Relaxed structures: PuSi

The crystal structure of PuSi was changed from Pnma to zinc blende, CsCl type or rocksalt. The composition was held, and the atoms and the lattice relaxed within each structure's symmetry.

PuSi (Pnma), spin-polarized, relaxed in GAM (VASP):
{"group": "Pnma", "cell": {"a": 7.955, "b": 3.838, "c": 5.75}, "sites": [["Pu", "4c", 0.1792, 0.25, 0.1128], ["Si", "4c", 0.0305, 0.25, 0.614]]}

PuSi (Pnma), spin-polarized, relaxed in r2SCAN (VASP):
{"group": "Pnma", "cell": {"a": 8.009, "b": 3.834, "c": 5.769}, "sites": [["Pu", "4c", 0.1776, 0.25, 0.1063], ["Si", "4c", 0.0315, 0.25, 0.6192]]}

PuSi (Pnma), spin-polarized, relaxed in HISS (our DFT code):
{"group": "Pnma", "cell": {"a": 8.082, "b": 3.874, "c": 5.829}, "sites": [["Pu", "4c", 0.1792, 0.25, 0.1108], ["Si", "4c", 0.0313, 0.25, 0.6193]]}

PuSi (F-43m), spin-polarized, not the ground state, unstable to distortion according to a learned potential, relaxed in GAM (VASP):
{"group": "F-43m", "cell": {"a": 6.627}, "sites": [["Pu", "4a", 0, 0, 0], ["Si", "4d", 0.25, 0.25, 0.75]]}

PuSi (F-43m), spin-polarized, not the ground state, unstable to distortion according to a learned potential, relaxed in LDA (VASP):
{"group": "F-43m", "cell": {"a": 6.231}, "sites": [["Pu", "4a", 0, 0, 0], ["Si", "4d", 0.25, 0.25, 0.75]]}

PuSi (F-43m), spin-polarized, not the ground state, unstable to distortion according to a learned potential, relaxed in r2SCAN (VASP):
{"group": "F-43m", "cell": {"a": 6.437}, "sites": [["Pu", "4a", 0, 0, 0], ["Si", "4d", 0.25, 0.25, 0.75]]}

PuSi (F-43m), spin-polarized, not the ground state, unstable to distortion according to a learned potential, relaxed in HSE06 (our DFT code):
{"group": "F-43m", "cell": {"a": 6.446}, "sites": [["Pu", "4a", 0, 0, 0], ["Si", "4d", 0.25, 0.25, 0.75]]}

PuSi (F-43m), spin-polarized, not the ground state, unstable to distortion according to a learned potential, relaxed in HISS (our DFT code):
{"group": "F-43m", "cell": {"a": 6.413}, "sites": [["Pu", "4a", 0, 0, 0], ["Si", "4d", 0.25, 0.25, 0.75]]}

PuSi (Pm-3m), spin-polarized, unstable to distortion according to a learned potential, relaxed in GAM (VASP):
{"group": "Pm-3m", "cell": {"a": 3.397}, "sites": [["Pu", "1a", 0, 0, 0], ["Si", "1b", 0.5, 0.5, 0.5]]}

PuSi (Pm-3m), spin-polarized, unstable to distortion according to a learned potential, relaxed in LDA (VASP):
{"group": "Pm-3m", "cell": {"a": 3.356}, "sites": [["Pu", "1a", 0, 0, 0], ["Si", "1b", 0.5, 0.5, 0.5]]}

PuSi (Pm-3m), spin-polarized, unstable to distortion according to a learned potential, relaxed in r2SCAN (VASP):
{"group": "Pm-3m", "cell": {"a": 3.467}, "sites": [["Pu", "1a", 0, 0, 0], ["Si", "1b", 0.5, 0.5, 0.5]]}

PuSi (Pm-3m), spin-polarized, unstable to distortion according to a learned potential, relaxed in HSE06 (our DFT code):
{"group": "Pm-3m", "cell": {"a": 3.476}, "sites": [["Pu", "1a", 0, 0, 0], ["Si", "1b", 0.5, 0.5, 0.5]]}

PuSi (Pm-3m), spin-polarized, unstable to distortion according to a learned potential, relaxed in HISS (our DFT code):
{"group": "Pm-3m", "cell": {"a": 3.484}, "sites": [["Pu", "1a", 0, 0, 0], ["Si", "1b", 0.5, 0.5, 0.5]]}

PuSi (Fm-3m), spin-polarized, not the ground state, unstable to distortion according to a learned potential, relaxed in GAM (VASP):
{"group": "Fm-3m", "cell": {"a": 5.885}, "sites": [["Pu", "4a", 0, 0, 0], ["Si", "4b", 0, 0, 0.5]]}

PuSi (Fm-3m), spin-polarized, not the ground state, unstable to distortion according to a learned potential, relaxed in LDA (VASP):
{"group": "Fm-3m", "cell": {"a": 5.618}, "sites": [["Pu", "4a", 0, 0, 0], ["Si", "4b", 0, 0, 0.5]]}

PuSi (Fm-3m), spin-polarized, not the ground state, unstable to distortion according to a learned potential, relaxed in r2SCAN (VASP):
{"group": "Fm-3m", "cell": {"a": 5.838}, "sites": [["Pu", "4a", 0, 0, 0], ["Si", "4b", 0, 0, 0.5]]}

PuSi (Fm-3m), spin-polarized, not the ground state, unstable to distortion according to a learned potential, relaxed in HSE06 (our DFT code):
{"group": "Fm-3m", "cell": {"a": 5.879}, "sites": [["Pu", "4a", 0, 0, 0], ["Si", "4b", 0, 0, 0.5]]}

PuSi (Fm-3m), spin-polarized, not the ground state, unstable to distortion according to a learned potential, relaxed in HISS (our DFT code):
{"group": "Fm-3m", "cell": {"a": 5.931}, "sites": [["Pu", "4a", 0, 0, 0], ["Si", "4b", 0, 0, 0.5]]}
